Relaxed structures: PbSnS2

One point defect at a time was put into PbSnS2: S vacancy (next to 4 Pb and 2 Sn); Pb vacancy. The perfect cell has 32 atoms. Its lattice was held, and the atoms relaxed.

PbSnS2 (P-1), relaxed in PBEsol (VASP):
{"group": "P-1", "cell": {"a": 4.115, "b": 7.121, "c": 7.137, "alpha": 99.68, "beta": 90.0, "gamma": 106.79}, "sites": [["Pb", "2i", 0.3734, 0.7464, 0.1252], ["S", "1a", 0, 0, 0], ["S", "1f", 0.5, 0, 0.5], ["S", "2i", 0.2533, 0.505, 0.7373], ["Sn", "2i", 0.1237, 0.2467, 0.3758]]}

A neutral S vacancy (next to 4 Pb and 2 Sn) in PbSnS2 (P-1), 32-atom cell, relaxed in PBEsol (VASP):
{"group": "P-1", "cell": {"a": 9.195, "b": 9.196, "c": 10.893, "alpha": 65.06, "beta": 75.27, "gamma": 72.64}, "sites": [["Pb", "2i", 0.0957, 0.6536, 0.0332], ["Pb", "2i", 0.1572, 0.0947, 0.7168], ["Pb", "2i", 0.345, 0.4078, 0.7721], ["Pb", "2i", 0.4114, 0.8306, 0.468], ["S", "1a", 0, 0, 0], ["S", "2i", 0.0462, 0.4475, 0.6781], ["S", "2i", 0.1253, 0.8741, 0.3754], ["S", "2i", 0.1949, 0.3055, 0.0615], ["S", "2i", 0.249, 0.7495, 0.7479], ["S", "2i", 0.3155, 0.1844, 0.429], ["S", "2i", 0.3772, 0.6194, 0.1326], ["S", "2i", 0.4413, 0.0551, 0.8188], ["Sn", "2i", 0.0339, 0.2134, 0.3435], ["Sn", "2i", 0.2235, 0.529, 0.4054], ["Sn", "2i", 0.281, 0.9673, 0.0955], ["Sn", "2i", 0.4699, 0.2812, 0.1557]]}

A neutral Pb vacancy in PbSnS2 (P-1), 32-atom cell, relaxed in PBEsol (VASP):
31
Lattice="-6.8172 -6.1719 0.0052 -5.5689 2.0573 -7.0222 8.0654 -2.0573 -7.0326" pbc="T T T"
Sn 2.365 -0.005 -13.903
S 0.544 -2.164 -13.026
Sn -1.288 -4.154 -12.138
S -3.166 -6.199 -11.296
S -3.146 -2.017 -11.267
Pb 1.758 -2.12 -10.362
Pb -5.02 -4.108 -10.348
S -0.12 0.018 -9.518
S -0.089 -4.099 -9.334
Pb -1.932 -6.187 -8.632
Pb -1.934 -2.084 -8.61
Pb -8.817 -4.095 -8.541
S -3.861 -4.131 -7.613
S 2.889 -2.06 -7.65
S -3.884 0.051 -7.566
S 2.9 -6.208 -7.46
Sn 1.117 -4.148 -6.871
Sn -5.686 -6.142 -6.763
Sn -5.745 -2.099 -6.785
S -7.528 -4.033 -6.019
S -0.729 -6.14 -5.942
S -0.721 -2.035 -5.902
Sn -2.577 -4.113 -5.079
Sn 4.213 -2.015 -5.082
Sn -2.559 -0.01 -5.059
S -4.304 -6.212 -4.379
S -4.303 -1.963 -4.388
Pb 0.555 -1.982 -3.313
S -1.324 -4.09 -2.46
S -1.426 -0.067 -2.383
Pb -3.248 -2.08 -1.608
